Relaxed structures: NaH3PNO3

In NaH3PNO3, one Na atom in 6 was replaced by Sr or Ag. All runs used one cell of 54 atoms, in which the atoms and the lattice relaxed.

NaH3PNO3 (P63), relaxed in r2SCAN (our DFT code) (doubtful):
{"group": "P6_3", "cell": {"a": 5.743, "c": 5.993}, "sites": [["H", "6c", 0.1549, 0.5075, 0.1659], ["N", "2b", "1/3", "2/3", 0.1049], ["Na", "2a", 0, 0, 0.4972], ["O", "6c", 0.1495, 0.7757, 0.7486], ["P", "2b", "1/3", "2/3", 0.807]]}

NaH3PNO3 (P63), relaxed in PBEsol (our DFT code):
{"group": "P6_3", "cell": {"a": 5.725, "c": 6.093}, "sites": [["H", "6c", 0.1495, 0.5052, 0.1635], ["N", "2b", "1/3", "2/3", 0.1016], ["Na", "2a", 0, 0, 0.4978], ["O", "6c", 0.1374, 0.7638, 0.7506], ["P", "2b", "1/3", "2/3", 0.8107]]}

NaH3PNO3 (P63), relaxed in SG4 (VASP):
{"group": "P6_3", "cell": {"a": 5.739, "c": 6.118}, "sites": [["H", "6c", 0.1504, 0.5072, 0.1622], ["N", "2b", "1/3", "2/3", 0.1006], ["Na", "2a", 0, 0, 0.4988], ["O", "6c", 0.1362, 0.7609, 0.7518], ["P", "2b", "1/3", "2/3", 0.8112]]}

NaH3PNO3 (P63), relaxed in HSE06 (our DFT code):
{"group": "P6_3", "cell": {"a": 5.759, "c": 6.122}, "sites": [["H", "6c", 0.1542, 0.6437, 0.8388], ["N", "2b", "1/3", "2/3", 0.8993], ["Na", "2a", 0, 0, 0.001], ["O", "6c", 0.1431, 0.3767, 0.247], ["P", "2b", "1/3", "2/3", 0.1898]]}

NaH3PNO3 (P63), relaxed in HISS (our DFT code):
{"group": "P6_3", "cell": {"a": 5.738, "c": 6.061}, "sites": [["H", "6c", 0.1553, 0.6451, 0.8382], ["N", "2b", "1/3", "2/3", 0.8987], ["Na", "2a", 0, 0, 0.0011], ["O", "6c", 0.1454, 0.3772, 0.2477], ["P", "2b", "1/3", "2/3", 0.1899]]}

Sr substituting for Na in NaH3PNO3 (P63), 1 in 6, relaxed in r2SCAN (VASP) (doubtful):
{"group": "R3", "cell": {"a": 10.022, "c": 18.707}, "sites": [["H", "9b", 0.0411, 0.5972, 0.8865], ["H", "9b", 0.0428, 0.6007, 0.5526], ["H", "9b", 0.0453, 0.5982, 0.2197], ["H", "9b", 0.101, 0.3622, 0.7207], ["H", "9b", 0.1098, 0.382, 0.0531], ["H", "9b", 0.1202, 0.3755, 0.3846], ["N", "9b", 0.0007, 0.6693, 0.5329], ["N", "9b", 0.0079, 0.3342, 0.3657], ["Na", "3a", 0, 0, 0.1756], ["Na", "3a", 0, 0, 0.3356], ["Na", "3a", 0, 0, 0.4998], ["Na", "3a", 0, 0, 0.664], ["Na", "3a", 0, 0, 0.8249], ["O", "9b", 0.0231, 0.1973, 0.584], ["O", "9b", 0.0254, 0.2044, 0.9186], ["O", "9b", 0.0294, 0.2005, 0.2518], ["O", "9b", 0.1562, 0.6918, 0.4177], ["O", "9b", 0.1591, 0.6921, 0.7547], ["O", "9b", 0.1608, 0.6953, 0.0849], ["P", "9b", 0.0024, 0.6674, 0.1039], ["P", "9b", 0.0056, 0.334, 0.2695], ["Sr", "3a", 0, 0, 0.0024]]}

Sr substituting for Na in NaH3PNO3 (P63), 1 in 6, relaxed in SG4 (VASP):
{"group": "R3", "cell": {"a": 10.052, "c": 18.961}, "sites": [["H", "9b", 0.0411, 0.5984, 0.5515], ["H", "9b", 0.0415, 0.5955, 0.8855], ["H", "9b", 0.0447, 0.5977, 0.2183], ["H", "9b", 0.1024, 0.3631, 0.7205], ["H", "9b", 0.1106, 0.3819, 0.053], ["H", "9b", 0.1212, 0.376, 0.3849], ["N", "9b", 0.0021, 0.6673, 0.1982], ["N", "9b", 0.008, 0.3345, 0.3656], ["Na", "3a", 0, 0, 0.1761], ["Na", "3a", 0, 0, 0.3357], ["Na", "3a", 0, 0, 0.4999], ["Na", "3a", 0, 0, 0.6638], ["Na", "3a", 0, 0, 0.825], ["O", "9b", 0.0342, 0.2046, 0.5848], ["O", "9b", 0.0345, 0.2081, 0.9209], ["O", "9b", 0.037, 0.2062, 0.2522], ["O", "9b", 0.1586, 0.6992, 0.4179], ["O", "9b", 0.1633, 0.7001, 0.7538], ["O", "9b", 0.1646, 0.705, 0.0852], ["P", "9b", 0.0026, 0.6687, 0.104], ["P", "9b", 0.0044, 0.3343, 0.2709], ["Sr", "3a", 0, 0, 0.0029]]}

Ag substituting for Na in NaH3PNO3 (P63), 1 in 6, relaxed in r2SCAN (our DFT code) (doubtful):
{"group": "R3", "cell": {"a": 9.981, "c": 18.109}, "sites": [["Ag", "3a", 0, 0, 0.9974], ["H", "9b", 0.0435, 0.6015, 0.8887], ["H", "9b", 0.0456, 0.5973, 0.2226], ["H", "9b", 0.0493, 0.6031, 0.5551], ["H", "9b", 0.109, 0.3777, 0.3881], ["H", "9b", 0.1126, 0.3766, 0.0541], ["H", "9b", 0.114, 0.3814, 0.7204], ["N", "9b", 0.0008, 0.3316, 0.0338], ["N", "9b", 0.0036, 0.6699, 0.5355], ["Na", "3a", 0, 0, 0.1661], ["Na", "3a", 0, 0, 0.3332], ["Na", "3a", 0, 0, 0.4994], ["Na", "3a", 0, 0, 0.6665], ["Na", "3a", 0, 0, 0.8316], ["O", "9b", 0.022, 0.1967, 0.5837], ["O", "9b", 0.0263, 0.2053, 0.9124], ["O", "9b", 0.03, 0.2001, 0.2507], ["O", "9b", 0.1578, 0.695, 0.7529], ["O", "9b", 0.159, 0.6923, 0.0836], ["O", "9b", 0.1618, 0.6966, 0.4168], ["P", "9b", 0.0005, 0.337, 0.9351], ["P", "9b", 0.0028, 0.6693, 0.4369]]}

Ag substituting for Na in NaH3PNO3 (P63), 1 in 6, relaxed in PBEsol (our DFT code):
{"group": "R3", "cell": {"a": 9.939, "c": 18.354}, "sites": [["Ag", "3a", 0, 0, 0.9975], ["H", "9b", 0.0441, 0.5982, 0.888], ["H", "9b", 0.0464, 0.5959, 0.2217], ["H", "9b", 0.0477, 0.5996, 0.5544], ["H", "9b", 0.1126, 0.3784, 0.3876], ["H", "9b", 0.1155, 0.3779, 0.0537], ["H", "9b", 0.1161, 0.3813, 0.7202], ["N", "9b", 0.0002, 0.6643, 0.2009], ["N", "9b", 0.0008, 0.3323, 0.0331], ["Na", "3a", 0, 0, 0.1656], ["Na", "3a", 0, 0, 0.3329], ["Na", "3a", 0, 0, 0.4994], ["Na", "3a", 0, 0, 0.6664], ["Na", "3a", 0, 0, 0.8321], ["O", "9b", 0.0312, 0.2018, 0.5841], ["O", "9b", 0.0342, 0.2074, 0.9142], ["O", "9b", 0.0362, 0.2041, 0.251], ["O", "9b", 0.1629, 0.7003, 0.0838], ["O", "9b", 0.1629, 0.7029, 0.7526], ["O", "9b", 0.1649, 0.703, 0.4172], ["P", "9b", 0.0003, 0.3355, 0.9367], ["P", "9b", 0.0019, 0.6683, 0.4377]]}
